Relaxed structures: WNi3Zn2

In WNi3Zn2, a fraction x of the Zn atoms was replaced by Mg. Every composition used one cell of 12 atoms with 4 of these sites, and the atoms and the lattice relaxed.

WNi3Zn2 (P4/mmm), relaxed in optB88-vdW (VASP):
{"group": "P4/mmm", "cell": {"a": 2.688, "c": 10.382}, "sites": [["Ni", "1d", 0.5, 0.5, 0.5], ["Ni", "2h", 0.5, 0.5, 0.1754], ["W", "1a", 0, 0, 0], ["Zn", "2g", 0, 0, 0.3397]]}

WNi3Zn2 (P4/mmm), relaxed in MS-B86bl (VASP):
{"group": "P4/mmm", "cell": {"a": 2.66, "c": 10.283}, "sites": [["Ni", "1d", 0.5, 0.5, 0.5], ["Ni", "2h", 0.5, 0.5, 0.1761], ["W", "1a", 0, 0, 0], ["Zn", "2g", 0, 0, 0.34]]}

W2Ni6MgZn3 (I4mm), relaxed in PBEsol (our DFT code):
{"group": "I4mm", "cell": {"a": 3.768, "c": 20.716}, "sites": [["Mg", "2a", 0, 0, 0.17], ["Ni", "4b", 0, 0.5, 0.0842], ["Ni", "4b", 0, 0.5, 0.2541], ["Ni", "4b", 0, 0.5, 0.4113], ["W", "2a", 0, 0, 0.4987], ["W", "2a", 0, 0, 0.9983], ["Zn", "2a", 0, 0, 0.3314], ["Zn", "2a", 0, 0, 0.6708], ["Zn", "2a", 0, 0, 0.8315]]}

W2Ni6MgZn3 (I4mm), relaxed in MS-B86bl (VASP):
{"group": "I4mm", "cell": {"a": 3.777, "c": 20.906}, "sites": [["Mg", "2a", 0, 0, 0.1696], ["Ni", "4b", 0, 0.5, 0.0833], ["Ni", "4b", 0, 0.5, 0.2543], ["Ni", "4b", 0, 0.5, 0.4118], ["W", "2a", 0, 0, 0.4985], ["W", "2a", 0, 0, 0.9979], ["Zn", "2a", 0, 0, 0.3324], ["Zn", "2a", 0, 0, 0.6704], ["Zn", "2a", 0, 0, 0.8324]]}

WNi3MgZn (I4/mmm), relaxed in PBEsol (our DFT code):
{"group": "I4/mmm", "cell": {"a": 3.784, "c": 21.038}, "sites": [["Mg", "4e", 0, 0, 0.1683], ["Ni", "4d", 0, 0.5, 0.25], ["Ni", "8g", 0, 0.5, 0.0845], ["W", "2a", 0, 0, 0], ["W", "2b", 0, 0, 0.5], ["Zn", "4e", 0, 0, 0.3307]]}

WNi3MgZn (I4/mmm), relaxed in optB88-vdW (VASP):
{"group": "I4/mmm", "cell": {"a": 3.83, "c": 21.269}, "sites": [["Mg", "4e", 0, 0, 0.1683], ["Ni", "4d", 0, 0.5, 0.25], ["Ni", "8g", 0, 0.5, 0.0845], ["W", "2a", 0, 0, 0], ["W", "2b", 0, 0, 0.5], ["Zn", "4e", 0, 0, 0.3307]]}

WNi3MgZn (I4/mmm), relaxed in r2SCAN+rVV10 (our DFT code):
{"group": "I4/mmm", "cell": {"a": 3.788, "c": 20.924}, "sites": [["Mg", "4e", 0, 0, 0.1686], ["Ni", "4d", 0, 0.5, 0.25], ["Ni", "8g", 0, 0.5, 0.0852], ["W", "2a", 0, 0, 0], ["W", "2b", 0, 0, 0.5], ["Zn", "4e", 0, 0, 0.3305]]}

WNi3MgZn (I4/mmm), relaxed in MS-B86bl (VASP):
{"group": "I4/mmm", "cell": {"a": 3.795, "c": 21.198}, "sites": [["Mg", "4e", 0, 0, 0.168], ["Ni", "4d", 0, 0.5, 0.25], ["Ni", "8g", 0, 0.5, 0.0841], ["W", "2a", 0, 0, 0], ["W", "2b", 0, 0, 0.5], ["Zn", "4e", 0, 0, 0.33]]}

WNi3MgZn (I4/mmm), relaxed in HSE06 (our DFT code):
{"group": "I4/mmm", "cell": {"a": 3.804, "c": 21.041}, "sites": [["Mg", "4e", 0, 0, 0.1687], ["Ni", "4d", 0, 0.5, 0.25], ["Ni", "8g", 0, 0.5, 0.0849], ["W", "2a", 0, 0, 0], ["W", "2b", 0, 0, 0.5], ["Zn", "4e", 0, 0, 0.331]]}

W2Ni6Mg3Zn (I4mm), relaxed in PBEsol (our DFT code):
{"group": "I4mm", "cell": {"a": 3.817, "c": 21.27}, "sites": [["Mg", "2a", 0, 0, 0.1687], ["Mg", "2a", 0, 0, 0.669], ["Mg", "2a", 0, 0, 0.8334], ["Ni", "4b", 0, 0.5, 0.0804], ["Ni", "4b", 0, 0.5, 0.2542], ["Ni", "4b", 0, 0.5, 0.4152], ["W", "2a", 0, 0, 0.4982], ["W", "2a", 0, 0, 0.9987], ["Zn", "2a", 0, 0, 0.3324]]}

W2Ni6Mg3Zn (I4mm), relaxed in MS-B86bl (VASP):
{"group": "I4mm", "cell": {"a": 3.834, "c": 21.374}, "sites": [["Mg", "2a", 0, 0, 0.1685], ["Mg", "2a", 0, 0, 0.6686], ["Mg", "2a", 0, 0, 0.8334], ["Ni", "4b", 0, 0.5, 0.0805], ["Ni", "4b", 0, 0.5, 0.2535], ["Ni", "4b", 0, 0.5, 0.4158], ["W", "2a", 0, 0, 0.4984], ["W", "2a", 0, 0, 0.999], ["Zn", "2a", 0, 0, 0.3324]]}

WNi3Mg2 (P4/mmm), relaxed in PBEsol (our DFT code):
{"group": "P4/mmm", "cell": {"a": 2.728, "c": 10.72}, "sites": [["Mg", "2g", 0, 0, 0.3343], ["Ni", "1d", 0.5, 0.5, 0.5], ["Ni", "2h", 0.5, 0.5, 0.1613], ["W", "1a", 0, 0, 0]]}

WNi3Mg2 (P4/mmm), relaxed in optB88-vdW (VASP):
{"group": "P4/mmm", "cell": {"a": 2.766, "c": 10.68}, "sites": [["Mg", "2g", 0, 0, 0.3352], ["Ni", "1d", 0.5, 0.5, 0.5], ["Ni", "2h", 0.5, 0.5, 0.1637], ["W", "1a", 0, 0, 0]]}

WNi3Mg2 (P4/mmm), relaxed in r2SCAN+rVV10 (our DFT code):
{"group": "P4/mmm", "cell": {"a": 2.731, "c": 10.671}, "sites": [["Mg", "2g", 0, 0, 0.3348], ["Ni", "1d", 0.5, 0.5, 0.5], ["Ni", "2h", 0.5, 0.5, 0.1626], ["W", "1a", 0, 0, 0]]}

WNi3Mg2 (P4/mmm), relaxed in MS-B86bl (VASP):
{"group": "P4/mmm", "cell": {"a": 2.747, "c": 10.731}, "sites": [["Mg", "2g", 0, 0, 0.3341], ["Ni", "1d", 0.5, 0.5, 0.5], ["Ni", "2h", 0.5, 0.5, 0.1611], ["W", "1a", 0, 0, 0]]}
